Relaxed structures: Mo4C3Si

The amount of B in Mo4C3Si was varied, by putting it in place of one C atom (site 2 of 3) in cells of 32 and 16 atoms. In each cell the atoms and the lattice relaxed.

Mo4C3Si (Pmm2), relaxed in r2SCAN+SOC:
{"group": "Pmm2", "cell": {"a": 2.976, "b": 5.947, "c": 5.214}, "sites": [["C", "1a", 0, 0, 0.8296], ["C", "1b", 0, 0.5, 0.8411], ["C", "1d", 0.5, 0.5, 0.329], ["Mo", "2g", 0, 0.2708, 0.5137], ["Mo", "2h", 0.5, 0.2582, 0.9855], ["Si", "1c", 0.5, 0, 0.3353]]}

B substituting for C (site 2 of 3) in Mo4C3Si (Pmm2), 8.33% B, relaxed in r2SCAN:
{"group": "Fmm2", "cell": {"a": 11.894, "b": 12.01, "c": 10.379}, "sites": [["B", "4a", 0, 0, 0.4147], ["C", "4a", 0, 0, 0.915], ["C", "8b", 0.25, 0.25, 0.4198], ["C", "8c", 0, 0.2485, 0.9206], ["C", "8d", 0.2497, 0, 0.9155], ["C", "16e", 0.1257, 0.249, 0.6642], ["Mo", "8c", 0, 0.1337, 0.7567], ["Mo", "8c", 0, 0.1407, 0.2547], ["Mo", "16e", 0.1248, 0.1278, 0.9935], ["Mo", "16e", 0.1263, 0.1322, 0.493], ["Mo", "16e", 0.25, 0.1357, 0.7565], ["Si", "8d", 0.1223, 0, 0.1724], ["Si", "8d", 0.1255, 0, 0.6642]]}

B substituting for C (site 2 of 3) in Mo4C3Si (Pmm2), 8.33% B, relaxed in PBEsol:
{"group": "Fmm2", "cell": {"a": 11.795, "b": 11.996, "c": 10.284}, "sites": [["B", "4a", 0, 0, 0.4142], ["C", "4a", 0, 0, 0.915], ["C", "8b", 0.25, 0.25, 0.42], ["C", "8c", 0, 0.2484, 0.9209], ["C", "8d", 0.25, 0, 0.9155], ["C", "16e", 0.1257, 0.249, 0.6637], ["Mo", "8c", 0, 0.1344, 0.7566], ["Mo", "8c", 0, 0.1415, 0.2546], ["Mo", "16e", 0.1249, 0.1279, 0.9935], ["Mo", "16e", 0.1263, 0.1325, 0.493], ["Mo", "16e", 0.25, 0.1364, 0.7565], ["Si", "8d", 0.1223, 0, 0.173], ["Si", "8d", 0.1256, 0, 0.6647]]}

B substituting for C (site 2 of 3) in Mo4C3Si (Pmm2), 8.33% B, relaxed in r2SCAN+SOC:
{"group": "Fmm2", "cell": {"a": 11.894, "b": 12.005, "c": 10.381}, "sites": [["B", "4a", 0, 0, 0.415], ["C", "4a", 0, 0, 0.9149], ["C", "8b", 0.25, 0.25, 0.4198], ["C", "8c", 0, 0.2486, 0.9206], ["C", "8d", 0.2497, 0, 0.9155], ["C", "16e", 0.1257, 0.2491, 0.6643], ["Mo", "8c", 0, 0.1338, 0.7567], ["Mo", "8c", 0, 0.1405, 0.2548], ["Mo", "16e", 0.1248, 0.1278, 0.9934], ["Mo", "16e", 0.1263, 0.1322, 0.493], ["Mo", "16e", 0.2499, 0.1356, 0.7566], ["Si", "8d", 0.1225, 0, 0.1721], ["Si", "8d", 0.1254, 0, 0.6643]]}

B substituting for C (site 2 of 3) in Mo4C3Si (Pmm2), 8.33% B, relaxed in HSE06:
{"group": "Fmm2", "cell": {"a": 11.798, "b": 11.964, "c": 10.287}, "sites": [["B", "4a", 0, 0, 0.4143], ["C", "4a", 0, 0, 0.9145], ["C", "8b", 0.25, 0.25, 0.4198], ["C", "8c", 0, 0.2486, 0.9204], ["C", "8d", 0.2498, 0, 0.9153], ["C", "16e", 0.1257, 0.249, 0.664], ["Mo", "8c", 0, 0.1338, 0.7564], ["Mo", "8c", 0, 0.1411, 0.2544], ["Mo", "16e", 0.1248, 0.1277, 0.9937], ["Mo", "16e", 0.1263, 0.1324, 0.4931], ["Mo", "16e", 0.25, 0.1359, 0.7566], ["Si", "8d", 0.1224, 0, 0.1732], ["Si", "8d", 0.1257, 0, 0.6646]]}

B substituting for C (site 2 of 3) in Mo4C3Si (Pmm2), 8.33% B, relaxed in HISS:
{"group": "Fmm2", "cell": {"a": 11.761, "b": 11.904, "c": 10.256}, "sites": [["B", "4a", 0, 0, 0.4147], ["C", "4a", 0, 0, 0.914], ["C", "8b", 0.25, 0.25, 0.4197], ["C", "8c", 0, 0.2486, 0.9202], ["C", "8d", 0.2499, 0, 0.9152], ["C", "16e", 0.1257, 0.2492, 0.6644], ["Mo", "8c", 0, 0.1335, 0.7564], ["Mo", "8c", 0, 0.1408, 0.2544], ["Mo", "16e", 0.1248, 0.1275, 0.9937], ["Mo", "16e", 0.1263, 0.1324, 0.4931], ["Mo", "16e", 0.25, 0.1356, 0.7567], ["Si", "8d", 0.1225, 0, 0.1732], ["Si", "8d", 0.1257, 0, 0.6644]]}

B substituting for C (site 2 of 3) in Mo4C3Si (Pmm2), 16.7% B, relaxed in r2SCAN:
16
Lattice="-5.9457 0 0 0 -6.0488 0 2.9728 0 5.1728" pbc="T T T"
Mo -4.469 -4.467 0.066
Mo -1.477 -4.467 0.066
Mo -4.469 -1.582 0.066
Mo -1.477 -1.582 0.066
C -2.973 -3.024 0.818
C 0 -3.024 0.837
B -2.973 0 0.876
C 0 0 0.868
Mo -2.973 -4.375 2.535
Mo 0 -4.401 2.524
Mo -2.973 -1.674 2.535
Mo 0 -1.647 2.524
Si -1.501 0 3.428
Si 1.501 0 3.428
C -1.471 -3.024 3.476
C 1.471 -3.024 3.476

B substituting for C (site 2 of 3) in Mo4C3Si (Pmm2), 16.7% B, relaxed in PBEsol:
16
Lattice="-5.8945 0 0 0 -6.0493 0 2.9472 0 5.1239" pbc="T T T"
Mo -4.432 -4.463 0.064
Mo -1.463 -4.463 0.064
Mo -4.432 -1.587 0.064
Mo -1.463 -1.587 0.064
C -2.947 -3.025 0.808
C 0 -3.025 0.825
B -2.947 0 0.873
C 0 0 0.86
Mo -2.947 -4.364 2.514
Mo 0 -4.391 2.501
Mo -2.947 -1.685 2.514
Mo 0 -1.658 2.501
C -1.459 -3.025 3.449
C 1.459 -3.025 3.449
Si -1.488 0 3.388
Si 1.488 0 3.388

B substituting for C (site 2 of 3) in Mo4C3Si (Pmm2), 16.7% B, relaxed in r2SCAN+SOC:
16
Lattice="-5.9461 0 0 0 -6.0491 0 2.973 0 5.1728" pbc="T T T"
Mo -4.469 -4.467 0.066
Mo -1.477 -4.467 0.066
Mo -4.469 -1.582 0.066
Mo -1.477 -1.582 0.066
C -2.973 -3.025 0.819
C 0 -3.025 0.837
B -2.973 0 0.876
C 0 0 0.868
Mo -2.973 -4.375 2.536
Mo 0 -4.401 2.524
Mo -2.973 -1.674 2.536
Mo 0 -1.648 2.524
Si -1.501 0 3.428
Si 1.501 0 3.428
C -1.471 -3.025 3.476
C 1.471 -3.025 3.476

B substituting for C (site 2 of 3) in Mo4C3Si (Pmm2), 16.7% B, relaxed in HSE06:
16
Lattice="-5.904 0 0 0 -6.0304 0 2.952 0 5.1205" pbc="T T T"
Mo -4.438 -4.452 0.065
Mo -1.466 -4.452 0.065
Mo -4.438 -1.578 0.065
Mo -1.466 -1.578 0.065
C -2.952 -3.015 0.811
C 0 -3.015 0.827
B -2.952 0 0.868
C 0 0 0.861
Mo -2.952 -4.357 2.514
Mo 0 -4.385 2.501
Mo -2.952 -1.674 2.514
Mo 0 -1.646 2.501
C -1.462 -3.015 3.442
C 1.462 -3.015 3.442
Si -1.49 0 3.385
Si 1.49 0 3.385

B substituting for C (site 2 of 3) in Mo4C3Si (Pmm2), 16.7% B, relaxed in HISS:
16
Lattice="-5.8874 0 0 0 -6.0047 0 2.9437 0 5.0981" pbc="T T T"
Mo -4.426 -4.435 0.064
Mo -1.462 -4.435 0.064
Mo -4.426 -1.57 0.064
Mo -1.462 -1.57 0.064
C -2.944 -3.002 0.809
C 0 -3.002 0.824
B -2.944 0 0.862
C 0 0 0.858
Mo 0 -4.369 2.491
Mo -2.944 -4.341 2.504
Mo -2.944 -1.664 2.504
Mo 0 -1.636 2.491
C -1.459 -3.002 3.426
C 1.459 -3.002 3.426
Si -1.486 0 3.369
Si 1.486 0 3.369
